Computed properties of Ti4PdPt3Ge4 (P-43m)

Ti4PdPt3Ge4 was built from TiPtGe (F-43m) by replacing 25% of the Pt by Pd in an ordered pattern.

PBEsol: plane-wave DFT (VASP), gave the structure
PBE0: hybrid DFT (VASP), at the PBEsol geometry
PET-MAD-S 1.6: machine-learned potential, relaxed for itself

Computing times, on virtual CPUs of a shared Intel Xeon server
Method | k-points | One run
PBEsol (VASP) | 5×5×5 | not given
GLLB-SC (GPAW) | 5×5×5 | 4.4 min on 2 CPUs
PBE0 (VASP) | 3×3×3 | not given
PET-MAD-S 1.6 | n/a | under 1 s on 1 CPU
One run is the wall time to compute the 12-atom cell from scratch, at fixed geometry with those k-points, plus any analysis of its bands, orbitals and charges, which differs between methods.

Spin-orbit coupling is left out of the properties listed below, though the crystal holds Pt.

The crystal is cubic (P-43m). Its primitive cell in extended XYZ format, in Å:
12
Lattice="0 0 -5.9103 0 5.9103 0 5.9103 0 0" pbc="T T T"
Ti 5.909 5.909 -0.001
Ti 2.956 5.909 -2.954
Ti 5.909 2.956 -2.954
Ti 2.956 2.956 -0.001
Ge 2.964 2.964 -2.946
Ge 5.902 2.964 -0.009
Ge 2.964 5.902 -0.009
Ge 5.902 5.902 -2.946
Pd 4.433 4.433 -1.478
Pt 1.478 4.433 -4.433
Pt 4.433 1.478 -4.433
Pt 1.478 1.478 -1.478

At 0 K, PBEsol finds no imaginary vibration at the zone centre.

Property | Method and value
Band gap (eV) | PBEsol gives 0.87, PBE0 gives 2.09
Formation energy (eV/atom) | PBEsol gives −0.837, PET-MAD-S 1.6 gives −0.884
Volume per atom (Å³) | PBEsol gives 17.20, PET-MAD-S 1.6 gives 17.47
Bulk modulus (GPa) | PBEsol gives 163, PET-MAD-S 1.6 gives 144
Harmonic-mean electron mass (m_e) | PBEsol gives 0.542
Harmonic-mean hole mass (m_e) | PBEsol gives 0.70

In PBEsol the gap is direct; the valence edge is mainly Ti d; the conduction edge is mainly Ti d. GLLB-SC in the program GPAW disagrees on the harmonic-mean electron mass, giving 1.294 m_e.